Relaxed structures: Sr3ZrTi2O9

One point defect at a time was put into Sr3ZrTi2O9: Ti vacancy; Zr-on-Ti antisite; Sr vacancy (site 2 of 2). The perfect cell has 30 atoms. Its lattice was held, and the atoms relaxed.

A neutral Ti vacancy in Sr3ZrTi2O9 (P-3m1), 30-atom cell, spin-polarized, relaxed in LDA (VASP):
29
Lattice="5.5666 0 0 -2.7833 4.8209 0 0 0 13.6804" pbc="T T T"
O 1.432 0.827 1.154
O 4.135 0.827 1.154
O 2.783 3.167 1.154
Sr 0 3.214 1.512
Ti 2.783 1.607 2.308
O 2.783 0.073 3.393
O 1.455 2.374 3.393
O 4.112 2.374 3.393
Sr 0 0 3.565
Sr 2.783 1.607 5.49
O 0 1.636 5.684
O -1.367 4.003 5.684
O 1.367 4.003 5.684
Zr 0 0 6.865
Sr 0 3.214 7.844
O 1.428 0.824 8.068
O 4.139 0.824 8.068
O 2.783 3.173 8.068
Ti 2.783 1.607 9.184
Sr 0 0 10.259
O 2.783 0.006 10.255
O 1.397 2.407 10.255
O 4.17 2.407 10.255
Ti 0 3.214 11.362
O 0 1.638 12.43
O -1.365 4.002 12.43
O 1.365 4.002 12.43
Sr 2.783 1.607 12.515
Zr 0 0 13.672

A neutral Zr-on-Ti antisite in Sr3ZrTi2O9 (P-3m1), 30-atom cell, relaxed in LDA (VASP):
30
Lattice="5.5666 0 0 -2.7833 4.8209 0 0 0 13.6804" pbc="T T T"
O 1.431 0.826 1.138
O 4.136 0.826 1.138
Sr 0 3.214 1.087
O 2.783 3.169 1.138
Ti 2.783 1.607 2.241
O 2.783 0.055 3.344
O 1.439 2.383 3.344
O 4.128 2.383 3.344
Sr 0 0 3.363
Zr 0 3.214 4.503
O 0 1.606 5.718
Sr 2.783 1.607 5.72
O -1.393 4.018 5.718
O 1.393 4.018 5.718
Zr 0 0 6.929
O 1.443 0.833 8.095
O 4.124 0.833 8.095
Sr 0 3.214 8.086
O 2.783 3.155 8.095
Ti 2.783 1.607 9.204
Sr 0 0 10.287
O -1.39 2.411 10.282
O 1.39 2.411 10.282
O 0 4.819 10.282
Ti 0 3.214 11.354
Sr 2.783 1.607 12.485
O 0 1.661 12.47
O -1.345 3.99 12.47
O 1.345 3.99 12.47
Zr 0 0 13.645
